Relaxed structures: TiPdSi2

The amount of Sn in TiPdSi2 was varied, by putting it in place of one Si atom (9-fold site) in cells of 32, 16 and 8 atoms. In each cell the atoms and the lattice relaxed.

Sn substituting for Si (9-fold site) in TiPdSi2 (P21/m), 6.25% Sn, relaxed in PBE (VASP):
32
Lattice="4.7482 0 6.8312 -4.9356 7.2169 0.1411 -4.9356 -7.2169 0.1411" pbc="T T T"
Si -1.649 -0.919 0.31
Si -6.585 -4.494 0.451
Si -6.688 -0.908 0.473
Si -6.688 2.712 0.473
Pd -4.304 -4.497 1.276
Pd -4.304 6.301 1.276
Pd -4.482 -1.023 1.5
Pd -4.482 2.828 1.5
Ti -1.909 -2.681 2.273
Ti -1.887 0.902 2.322
Ti -1.909 4.485 2.273
Ti -6.839 0.902 2.441
Si 0.591 0.902 3.015
Si -4.335 -2.757 3.2
Si -4.345 0.902 3.216
Si -4.335 4.561 3.2
Si -0.743 -4.489 3.947
Si -0.767 -0.944 3.902
Si -0.767 2.748 3.902
Si -5.679 -0.924 4.088
Ti 1.769 -0.953 4.619
Ti -3.166 -4.459 4.76
Ti -3.218 -0.951 4.831
Ti -3.218 2.755 4.831
Pd -1.088 0.902 5.511
Pd -0.712 -6.315 5.806
Pd -0.683 -2.668 5.824
Pd -0.683 4.472 5.824
Si 1.607 -2.651 6.648
Sn 1.291 0.902 6.694
Si -3.328 -2.762 6.789
Si -3.361 0.902 6.777

Sn substituting for Si (9-fold site) in TiPdSi2 (P21/m), 12.5% Sn, relaxed in PBE (VASP):
16
Lattice="-4.8953 3.7053 0.073 4.8953 3.7053 -0.073 0.0868 -3.7053 -6.9792" pbc="T T T"
Si 3.353 -0.976 -6.769
Si -1.542 -0.877 -6.696
Pd 0.64 -1.076 -5.586
Pd 0.64 2.928 -5.586
Ti -1.759 0.926 -4.741
Ti 3.175 0.926 -4.735
Si 0.749 0.926 -3.991
Si 0.735 4.632 -3.795
Si -0.615 -0.782 -3.078
Si -0.615 2.635 -3.078
Ti 1.858 2.708 -2.335
Ti -3.037 2.85 -2.262
Pd -0.772 4.632 -1.662
Pd -0.526 0.926 -1.041
Si -3.073 4.632 -0.245
Sn 1.482 4.632 -0.232

Sn substituting for Si (9-fold site) in TiPdSi2 (P21/m), 25% Sn, relaxed in PBE (VASP):
8
Lattice="0 -3.6932 0 -4.9395 0 -0.4845 -0.712 0 -7.2625" pbc="T T T"
Si -2.018 -0.923 -7.057
Pd -4.358 -0.923 -5.942
Ti -2.041 -2.77 -5.148
Si -4.596 -2.77 -4.358
Si -1.105 -0.923 -3.372
Ti -3.572 -0.923 -2.897
Pd -1.156 -2.77 -1.562
Sn -3.76 -2.77 -0.652
